Relaxed structures: Ti5Pd

In Ti5Pd, every Ti atom was replaced by V, Mn or Hf. Each began in the structure of Ti5Pd, and the atoms and the lattice relaxed within its symmetry.

Ti5Pd (P4/mmm), relaxed in PBEsol (our DFT code):
{"group": "P4/mmm", "cell": {"a": 2.896, "c": 11.56}, "sites": [["Pd", "1d", 0.5, 0.5, 0.5], ["Ti", "1a", 0, 0, 0], ["Ti", "2g", 0, 0, 0.3417], ["Ti", "2h", 0.5, 0.5, 0.1755]]}

Ti5Pd (P4/mmm), relaxed in LDA (GPAW):
{"group": "P4/mmm", "cell": {"a": 2.866, "c": 11.365}, "sites": [["Pd", "1d", 0.5, 0.5, 0.5], ["Ti", "1a", 0, 0, 0], ["Ti", "2g", 0, 0, 0.3408], ["Ti", "2h", 0.5, 0.5, 0.1745]]}

Ti5Pd (P4/mmm), relaxed in r2SCAN-L (VASP):
{"group": "P4/mmm", "cell": {"a": 2.923, "c": 11.751}, "sites": [["Pd", "1d", 0.5, 0.5, 0.5], ["Ti", "1a", 0, 0, 0], ["Ti", "2g", 0, 0, 0.3415], ["Ti", "2h", 0.5, 0.5, 0.1761]]}

Ti5Pd (P4/mmm), relaxed in HSE06 (our DFT code):
{"group": "P4/mmm", "cell": {"a": 2.905, "c": 11.851}, "sites": [["Pd", "1d", 0.5, 0.5, 0.5], ["Ti", "1a", 0, 0, 0], ["Ti", "2g", 0, 0, 0.3421], ["Ti", "2h", 0.5, 0.5, 0.1784]]}

Ti5Pd (P4/mmm), relaxed in BLYP (SIESTA) (doubtful: it relaxed to a cell whose proportions differ from the given one's by over 8%):
{"group": "P4/mmm", "cell": {"a": 3.103, "c": 10.787}, "sites": [["Pd", "1d", 0.5, 0.5, 0.5], ["Ti", "1a", 0, 0, 0], ["Ti", "2g", 0, 0, 0.3414], ["Ti", "2h", 0.5, 0.5, 0.1764]]}

V5Pd (P4/mmm), relaxed in PBEsol (our DFT code):
{"group": "P4/mmm", "cell": {"a": 2.975, "c": 8.964}, "sites": [["Pd", "1d", 0.5, 0.5, 0.5], ["V", "1a", 0, 0, 0], ["V", "2g", 0, 0, 0.316], ["V", "2h", 0.5, 0.5, 0.1654]]}

V5Pd (P4/mmm), relaxed in HSE06 (our DFT code):
{"group": "P4/mmm", "cell": {"a": 2.984, "c": 8.973}, "sites": [["Pd", "1d", 0.5, 0.5, 0.5], ["V", "1a", 0, 0, 0], ["V", "2g", 0, 0, 0.3133], ["V", "2h", 0.5, 0.5, 0.1656]]}

Hf5Pd (P4/mmm), relaxed in LDA (GPAW):
{"group": "P4/mmm", "cell": {"a": 3.139, "c": 11.908}, "sites": [["Hf", "1a", 0, 0, 0], ["Hf", "2g", 0, 0, 0.3537], ["Hf", "2h", 0.5, 0.5, 0.1808], ["Pd", "1d", 0.5, 0.5, 0.5]]}

Hf5Pd (P4/mmm), relaxed in r2SCAN-L (VASP):
{"group": "P4/mmm", "cell": {"a": 3.181, "c": 12.404}, "sites": [["Hf", "1a", 0, 0, 0], ["Hf", "2g", 0, 0, 0.3538], ["Hf", "2h", 0.5, 0.5, 0.1817], ["Pd", "1d", 0.5, 0.5, 0.5]]}

Hf5Pd (P4/mmm), relaxed in HSE06 (our DFT code):
{"group": "P4/mmm", "cell": {"a": 3.189, "c": 12.541}, "sites": [["Hf", "1a", 0, 0, 0], ["Hf", "2g", 0, 0, 0.355], ["Hf", "2h", 0.5, 0.5, 0.1831], ["Pd", "1d", 0.5, 0.5, 0.5]]}

Hf5Pd (P4/mmm), relaxed in BLYP (SIESTA):
{"group": "P4/mmm", "cell": {"a": 3.222, "c": 12.494}, "sites": [["Hf", "1a", 0, 0, 0], ["Hf", "2g", 0, 0, 0.3517], ["Hf", "2h", 0.5, 0.5, 0.181], ["Pd", "1d", 0.5, 0.5, 0.5]]}

V5Pd (P4/mmm), held on the lattice of Ti5Pd, relaxed in PBEsol (our DFT code):
{"group": "P4/mmm", "cell": {"a": 2.896, "c": 11.561}, "sites": [["Pd", "1d", 0.5, 0.5, 0.5], ["V", "1a", 0, 0, 0], ["V", "2g", 0, 0, 0.3114], ["V", "2h", 0.5, 0.5, 0.1493]]}

V5Pd (P4/mmm), held on the lattice of Ti5Pd, relaxed in r2SCAN (our DFT code):
{"group": "P4/mmm", "cell": {"a": 2.921, "c": 11.746}, "sites": [["Pd", "1d", 0.5, 0.5, 0.5], ["V", "1a", 0, 0, 0], ["V", "2g", 0, 0, 0.3098], ["V", "2h", 0.5, 0.5, 0.149]]}

V5Pd (P4/mmm), held on the lattice of Ti5Pd, relaxed in HSE06 (our DFT code):
{"group": "P4/mmm", "cell": {"a": 2.905, "c": 11.853}, "sites": [["Pd", "1d", 0.5, 0.5, 0.5], ["V", "1a", 0, 0, 0], ["V", "2g", 0, 0, 0.2908], ["V", "2h", 0.5, 0.5, 0.1408]]}
